Relaxed structures: Pt

The crystal structure of Pt was changed from fcc to bcc or hcp. The composition was held, and the atoms and the lattice relaxed within each structure's symmetry.

Pt (Im-3m), unstable to distortion according to a learned potential, relaxed in PBE (VASP):
{"group": "Im-3m", "cell": {"a": 3.161}, "sites": [["Pt", "2a", 0, 0, 0]]}
